Relaxed structures: LuVO4

The crystal structure of LuVO4 was changed from I41/amd to P2/c or Cmcm. The composition was held, and the atoms and the lattice relaxed within each structure's symmetry.

LuVO4 (I41/amd), relaxed in LDA (VASP):
{"group": "I4_1/amd", "origin": 2, "cell": {"a": 6.948, "c": 6.132}, "sites": [["Lu", "4b", 0, 0.25, 0.375], ["O", "16h", 0, 0.0619, 0.6977], ["V", "4a", 0, 0.25, 0.875]]}

LuVO4 (P2/c), relaxed in LDA (VASP):
{"group": "P2/c", "cell": {"a": 4.845, "b": 5.197, "c": 5.054, "beta": 97.95}, "sites": [["Lu", "2e", 0, 0.2464, 0.75], ["O", "4g", 0.2534, 0.0922, 0.1159], ["O", "4g", 0.2684, 0.4332, 0.4868], ["V", "2f", 0.5, 0.3093, 0.25]]}

LuVO4 (Cmcm), relaxed in PBEsol (our DFT code):
{"group": "Cmcm", "cell": {"a": 5.743, "b": 8.605, "c": 6.902}, "sites": [["Lu", "4a", 0, 0, 0], ["O", "8f", 0, 0.2503, 0.5525], ["O", "8g", 0.2434, 0.026, 0.25], ["V", "4c", 0, 0.3617, 0.75]]}

LuVO4 (Cmcm), relaxed in LDA (VASP):
{"group": "Cmcm", "cell": {"a": 5.708, "b": 8.465, "c": 6.841}, "sites": [["Lu", "4a", 0, 0, 0], ["O", "8f", 0, 0.2529, 0.5501], ["O", "8g", 0.2427, 0.0222, 0.25], ["V", "4c", 0, 0.3651, 0.75]]}
